Relaxed structures: Hf2ZrSe6

In a sheet of Hf2ZrSe6, a fraction x of the Se atoms was replaced by S. Every composition used one cell of 9 atoms with 6 of these sites, and the atoms and the in-plane lattice relaxed.

A sheet of Hf2ZrSe4S2, relaxed in PBEsol (VASP):
9
Lattice="9.7241 -0.0005 0 -0.6972 3.6161 0 0 0 16.1276" pbc="T T F"
Se 0.686 2.008 6.446
Se 4.197 0.809 6.466
S 6.913 3.208 6.689
Zr 0 0 8.064
Hf 6.26 1.207 8.068
Hf 2.767 2.409 8.06
S 2.113 0.407 9.439
Se 8.34 1.608 9.682
Se 4.83 2.806 9.661

A sheet of Hf2ZrSe2S4, relaxed in PBEsol (VASP):
9
Lattice="9.6252 0.0001 0 -0.6898 3.5781 0 0 0 16.0722" pbc="T T F"
Se 4.129 0.796 6.402
S 0.68 1.987 6.617
S 6.875 3.181 6.626
Zr 0.01 0.002 8.039
Hf 6.178 1.191 8.032
Hf 2.739 2.384 8.036
S 4.794 2.78 9.439
S 2.115 0.408 9.454
Se 8.222 1.585 9.681

A sheet of Hf2ZrSeS5, relaxed in PBEsol (VASP):
9
Lattice="9.581 0.0006 0 -0.6865 3.5608 0 0 0 16.0444" pbc="T T F"
S 0.707 1.983 6.544
S 4.113 0.793 6.59
S 6.808 3.159 6.572
Zr 0.004 0.001 7.991
Hf 6.169 1.189 7.998
Hf 2.722 2.371 8
S 2.058 0.397 9.438
S 8.213 1.583 9.435
Se 4.784 2.769 9.632
